Relaxed structures: Ta4NbMoC3

One point defect at a time was put into Ta4NbMoC3: Mo vacancy; Ta vacancy (site 1 of 4). The perfect cell has 36 atoms. Its lattice was held, and the atoms relaxed.

Ta4NbMoC3 (P3m1), relaxed in PBEsol (VASP):
{"group": "P3m1", "cell": {"a": 3.092, "c": 14.601}, "sites": [["C", "1a", 0, 0, 0.0009], ["C", "1a", 0, 0, 0.3377], ["C", "1a", 0, 0, 0.6639], ["Mo", "1c", "2/3", "1/3", 0.4157], ["Nb", "1b", "1/3", "2/3", 0.5784], ["Ta", "1b", "1/3", "2/3", 0.2533], ["Ta", "1b", "1/3", "2/3", 0.9158], ["Ta", "1c", "2/3", "1/3", 0.0861], ["Ta", "1c", "2/3", "1/3", 0.7483]]}

A neutral Mo vacancy in Ta4NbMoC3 (P3m1), 36-atom cell, relaxed in r2SCAN (VASP):
{"group": "P3m1", "cell": {"a": 6.219, "c": 14.685}, "sites": [["C", "1a", 0, 0, 0.3381], ["C", "1a", 0, 0, 0.6615], ["C", "1a", 0, 0, 0.999], ["C", "3d", 0.0003, 0.5002, 0.9987], ["C", "3d", 0.5005, 0.0009, 0.3357], ["C", "3d", 0.5038, 0.0076, 0.6615], ["Mo", "3d", 0.3392, 0.1696, 0.5863], ["Nb", "1c", "2/3", "1/3", 0.424], ["Nb", "3d", 0.169, 0.338, 0.4219], ["Ta", "1b", "1/3", "2/3", 0.2505], ["Ta", "1b", "1/3", "2/3", 0.9138], ["Ta", "1c", "2/3", "1/3", 0.0839], ["Ta", "1c", "2/3", "1/3", 0.7533], ["Ta", "3d", 0.1667, 0.3333, 0.0845], ["Ta", "3d", 0.1696, 0.3393, 0.7438], ["Ta", "3d", 0.3327, 0.1664, 0.9127], ["Ta", "3d", 0.3332, 0.1666, 0.2522]]}

A neutral Mo vacancy in Ta4NbMoC3 (P3m1), 36-atom cell, relaxed in PBEsol (VASP):
{"group": "P3m1", "cell": {"a": 6.184, "c": 14.601}, "sites": [["C", "1c", "2/3", "1/3", 0.3387], ["C", "1c", "2/3", "1/3", 0.6611], ["C", "1c", "2/3", "1/3", 0.9989], ["C", "3d", 0.1665, 0.333, 0.9987], ["C", "3d", 0.167, 0.3341, 0.3365], ["C", "3d", 0.1696, 0.3393, 0.6604], ["Mo", "3d", 0.0054, 0.5027, 0.586], ["Nb", "1b", "1/3", "2/3", 0.4237], ["Nb", "3d", 0.3296, 0.1648, 0.4222], ["Ta", "1a", 0, 0, 0.2513], ["Ta", "1a", 0, 0, 0.9139], ["Ta", "1b", "1/3", "2/3", 0.0839], ["Ta", "1b", "1/3", "2/3", 0.7524], ["Ta", "3d", 0.3275, 0.1638, 0.7436], ["Ta", "3d", 0.3334, 0.1667, 0.0845], ["Ta", "3d", 0.5001, 0.0002, 0.2526], ["Ta", "3d", 0.5003, 0.0007, 0.9128]]}

A neutral Ta vacancy (site 1 of 4) in Ta4NbMoC3 (P3m1), 36-atom cell, relaxed in r2SCAN (VASP):
{"group": "P3m1", "cell": {"a": 6.219, "c": 14.685}, "sites": [["C", "1b", "1/3", "2/3", 0.0012], ["C", "1b", "1/3", "2/3", 0.3332], ["C", "1b", "1/3", "2/3", 0.663], ["C", "3d", 0.3337, 0.1669, 0.6635], ["C", "3d", 0.3341, 0.167, 0.3357], ["C", "3d", 0.3442, 0.1721, 0.9975], ["Mo", "1c", "2/3", "1/3", 0.5849], ["Mo", "3d", 0.1662, 0.3325, 0.5844], ["Nb", "1a", 0, 0, 0.4224], ["Nb", "3d", 0.5003, 0.0006, 0.4208], ["Ta", "1a", 0, 0, 0.7476], ["Ta", "1c", "2/3", "1/3", 0.2486], ["Ta", "1c", "2/3", "1/3", 0.9077], ["Ta", "3d", 0.0007, 0.5003, 0.7482], ["Ta", "3d", 0.1636, 0.3273, 0.9181], ["Ta", "3d", 0.1647, 0.3294, 0.2511], ["Ta", "3d", 0.5027, 0.0053, 0.0833]]}

A neutral Ta vacancy (site 1 of 4) in Ta4NbMoC3 (P3m1), 36-atom cell, relaxed in PBEsol (VASP):
{"group": "P3m1", "cell": {"a": 6.184, "c": 14.601}, "sites": [["C", "1b", "1/3", "2/3", 0.0012], ["C", "1b", "1/3", "2/3", 0.3339], ["C", "1b", "1/3", "2/3", 0.6626], ["C", "3d", 0.3336, 0.1668, 0.3358], ["C", "3d", 0.3337, 0.1668, 0.663], ["C", "3d", 0.3428, 0.1714, 0.9981], ["Mo", "1c", "2/3", "1/3", 0.5849], ["Mo", "3d", 0.1663, 0.3326, 0.5844], ["Nb", "1a", 0, 0, 0.4219], ["Nb", "3d", 0.5002, 0.0003, 0.4206], ["Ta", "1a", 0, 0, 0.7472], ["Ta", "1c", "2/3", "1/3", 0.2494], ["Ta", "1c", "2/3", "1/3", 0.9079], ["Ta", "3d", 0.0006, 0.5003, 0.7479], ["Ta", "3d", 0.1638, 0.3276, 0.9179], ["Ta", "3d", 0.1653, 0.3307, 0.2513], ["Ta", "3d", 0.5029, 0.0058, 0.0833]]}
